Relaxed structures: Y3Si6N11

Hydrostatic pressure was applied to Y3Si6N11. The atoms and the lattice relaxed at each pressure.

Y3Si6N11 (P4bm), at 3 GPa, relaxed in r2SCAN (VASP):
{"group": "P4bm", "cell": {"a": 9.837, "c": 4.816}, "sites": [["N", "2b", 0, 0.5, 0.0844], ["N", "4c", 0.1495, 0.6495, 0.6931], ["N", "8d", 0.0783, 0.777, 0.176], ["N", "8d", 0.0808, 0.1817, 0.6541], ["Si", "4c", 0.1189, 0.6189, 0.0437], ["Si", "8d", 0.0787, 0.7909, 0.5321], ["Y", "2a", 0, 0, 0.975], ["Y", "4c", 0.182, 0.318, 0.9934]]}

Y3Si6N11 (P4bm), at 3 GPa, relaxed in PBEsol (Quantum ESPRESSO):
{"group": "P4bm", "cell": {"a": 9.824, "c": 4.812}, "sites": [["N", "2b", 0, 0.5, 0.0892], ["N", "4c", 0.149, 0.649, 0.6922], ["N", "8d", 0.0791, 0.7791, 0.1736], ["N", "8d", 0.0809, 0.1824, 0.657], ["Si", "4c", 0.1192, 0.6192, 0.0441], ["Si", "8d", 0.0789, 0.7912, 0.5316], ["Y", "2a", 0, 0, 0.9732], ["Y", "4c", 0.1822, 0.3178, 0.9925]]}

Y3Si6N11 (P4bm), at 6 GPa, relaxed in r2SCAN (VASP):
{"group": "P4bm", "cell": {"a": 9.779, "c": 4.784}, "sites": [["N", "2b", 0, 0.5, 0.0933], ["N", "4c", 0.1465, 0.6465, 0.6897], ["N", "8d", 0.0776, 0.7774, 0.1738], ["N", "8d", 0.0824, 0.1822, 0.6538], ["Si", "4c", 0.1187, 0.6187, 0.0428], ["Si", "8d", 0.0775, 0.7899, 0.5316], ["Y", "2a", 0, 0, 0.9747], ["Y", "4c", 0.1814, 0.3186, 0.9994]]}

Y3Si6N11 (P4bm), at 6 GPa, relaxed in PBEsol (Quantum ESPRESSO):
{"group": "P4bm", "cell": {"a": 9.759, "c": 4.777}, "sites": [["N", "2b", 0, 0.5, 0.1002], ["N", "4c", 0.1452, 0.6452, 0.6882], ["N", "8d", 0.0781, 0.7795, 0.171], ["N", "8d", 0.0829, 0.1829, 0.6565], ["Si", "4c", 0.1189, 0.6189, 0.0432], ["Si", "8d", 0.0774, 0.79, 0.531], ["Y", "2a", 0, 0, 0.9726], ["Y", "4c", 0.1815, 0.3185, 0.9993]]}

Y3Si6N11 (P4bm), at 9 GPa, relaxed in r2SCAN (VASP):
{"group": "P4bm", "cell": {"a": 9.722, "c": 4.752}, "sites": [["N", "2b", 0, 0.5, 0.1023], ["N", "4c", 0.1434, 0.6434, 0.6864], ["N", "8d", 0.0768, 0.7778, 0.1715], ["N", "8d", 0.0842, 0.1827, 0.6534], ["Si", "4c", 0.1184, 0.6184, 0.0419], ["Si", "8d", 0.0763, 0.7889, 0.5311], ["Y", "2a", 0, 0, 0.9742], ["Y", "4c", 0.1809, 0.3191, 0.0056]]}

Y3Si6N11 (P4bm), at 9 GPa, relaxed in PBEsol (Quantum ESPRESSO):
{"group": "P4bm", "cell": {"a": 9.697, "c": 4.743}, "sites": [["N", "2b", 0, 0.5, 0.1113], ["N", "4c", 0.1413, 0.6413, 0.6841], ["N", "8d", 0.077, 0.7798, 0.1685], ["N", "8d", 0.0851, 0.1835, 0.656], ["Si", "4c", 0.1185, 0.6185, 0.042], ["Si", "8d", 0.0759, 0.7887, 0.5305], ["Y", "2a", 0, 0, 0.9718], ["Y", "4c", 0.1809, 0.3191, 0.0067]]}

Y3Si6N11 (P4bm), at 12 GPa, relaxed in r2SCAN (VASP):
{"group": "P4bm", "cell": {"a": 9.669, "c": 4.721}, "sites": [["N", "2b", 0, 0.5, 0.111], ["N", "4c", 0.1402, 0.6402, 0.683], ["N", "8d", 0.0759, 0.7781, 0.1694], ["N", "8d", 0.0859, 0.1832, 0.6529], ["Si", "4c", 0.118, 0.618, 0.0408], ["Si", "8d", 0.075, 0.7879, 0.5307], ["Y", "2a", 0, 0, 0.9735], ["Y", "4c", 0.1805, 0.3195, 0.0121]]}

Y3Si6N11 (P4bm), at 12 GPa, relaxed in PBEsol (Quantum ESPRESSO):
{"group": "P4bm", "cell": {"a": 9.638, "c": 4.709}, "sites": [["N", "2b", 0, 0.5, 0.1217], ["N", "4c", 0.1373, 0.6373, 0.6801], ["N", "8d", 0.0759, 0.78, 0.1661], ["N", "8d", 0.0873, 0.184, 0.6554], ["Si", "4c", 0.118, 0.618, 0.0406], ["Si", "8d", 0.0742, 0.7873, 0.53], ["Y", "2a", 0, 0, 0.9706], ["Y", "4c", 0.1804, 0.3196, 0.0145]]}
